Crystal record: Hf2ZrTaS8 (C222)

Hf2ZrTaS8 was modelled from HfZrO4 (I-4m2; itself made from ZrO2 by substitution) by replacing O by S, then replacing 50% of the Zr by Ta in an ordered pattern.

How was it computed?
PBE: plane-wave DFT (Quantum ESPRESSO), gave the structure
PET-MAD-S 1.6: machine-learned potential, relaxed for itself
PBEsol: plane-wave DFT (VASP), relaxed for itself

Computing times, on virtual CPUs of a shared server
Method | k-points | One run
PBE (Quantum ESPRESSO) | 5×5×5 | 3.2 min on 8 CPUs
PBEsol (VASP) | 5×5×5 | not given
LAK (VASP) | 5×5×5 | not given
PET-MAD-S 1.6 | n/a | 1 s on 1 CPU
One run is the wall time to compute the 12-atom cell from scratch, at fixed geometry with those k-points, plus any analysis of its bands, orbitals and charges, which differs between methods.

The density of states is a broadened average over interpolated bands, and can be 20% or more from the value at the Fermi level itself. The orbitals' densities at the program's own Fermi level add up to more than the PBE density of states. Two such values in three are over 10% too low, and some by half. The formation energy's elemental references include the S8 molecule.

Where are the atoms?
data_Hf2ZrTaS8
_symmetry_space_group_name_H-M 'C222'
_symmetry_Int_Tables_number 21
_cell_length_a 7.101
_cell_length_b 10.769
_cell_length_c 7.107
_cell_angle_alpha 90
_cell_angle_beta 90
_cell_angle_gamma 90
loop_
_atom_site_label
_atom_site_fract_x
_atom_site_fract_y
_atom_site_fract_z
S1 0 0.2633 0.5
S2 0 0.2283 0
S3 0.246 0.0149 0.244
Ta1 0 0 0
Zr1 0 0.5 0.5
Hf1 0.25 0.25 0.2522

What does the calculation predict?
Method | Formation energy (eV/atom) | Volume per atom (Å³) | Bulk modulus (GPa) | Density of states within 0.4 eV of E_F (states/eV per atom)
PBE | −1.294 | 22.65 | n/a | 0.30
PET-MAD-S 1.6 | −1.546 | 22.28 | 59 | n/a
PBEsol | −1.324 | 21.19 | n/a | 0.27

It has no band gap in PBE.

What is known of its stability?
At 0 K, PET-MAD-S 1.6 finds no imaginary vibration in a supercell of 48 atoms.